Relaxed structures: Ba2HfPbO6

Biaxial strain was applied to Ba2HfPbO6 in the (001) plane. Positive strain is tensile. The atoms and the rest of the lattice relaxed, so that the only stress is the imposed one.

Ba2HfPbO6 (P4/mmm), +1% biaxial strain in the (001) plane, relaxed in PBE:
{"group": "P4/mmm", "cell": {"a": 4.314, "c": 8.478}, "sites": [["Ba", "2h", 0.5, 0.5, 0.2474], ["Hf", "1a", 0, 0, 0], ["O", "2e", 0, 0.5, 0.5], ["O", "2f", 0, 0.5, 0], ["O", "2g", 0, 0, 0.2427], ["Pb", "1b", 0, 0, 0.5]]}

Ba2HfPbO6 (P4/mmm), +2% biaxial strain in the (001) plane, relaxed in PBE:
{"group": "P4/mmm", "cell": {"a": 4.357, "c": 8.435}, "sites": [["Ba", "2h", 0.5, 0.5, 0.2477], ["Hf", "1a", 0, 0, 0], ["O", "2e", 0, 0.5, 0.5], ["O", "2f", 0, 0.5, 0], ["O", "2g", 0, 0, 0.2428], ["Pb", "1b", 0, 0, 0.5]]}

Ba2HfPbO6 (P4/mmm), +3% biaxial strain in the (001) plane, relaxed in PBE:
{"group": "P4/mmm", "cell": {"a": 4.399, "c": 8.395}, "sites": [["Ba", "2h", 0.5, 0.5, 0.2479], ["Hf", "1a", 0, 0, 0], ["O", "2e", 0, 0.5, 0.5], ["O", "2f", 0, 0.5, 0], ["O", "2g", 0, 0, 0.2429], ["Pb", "1b", 0, 0, 0.5]]}

Ba2HfPbO6 (P4/mmm), +3% biaxial strain in the (001) plane, other dimensions held, relaxed in PBE:
{"group": "P4/mmm", "cell": {"a": 4.399, "c": 8.524}, "sites": [["Ba", "2h", 0.5, 0.5, 0.2474], ["Hf", "1a", 0, 0, 0], ["O", "2e", 0, 0.5, 0.5], ["O", "2f", 0, 0.5, 0], ["O", "2g", 0, 0, 0.2416], ["Pb", "1b", 0, 0, 0.5]]}
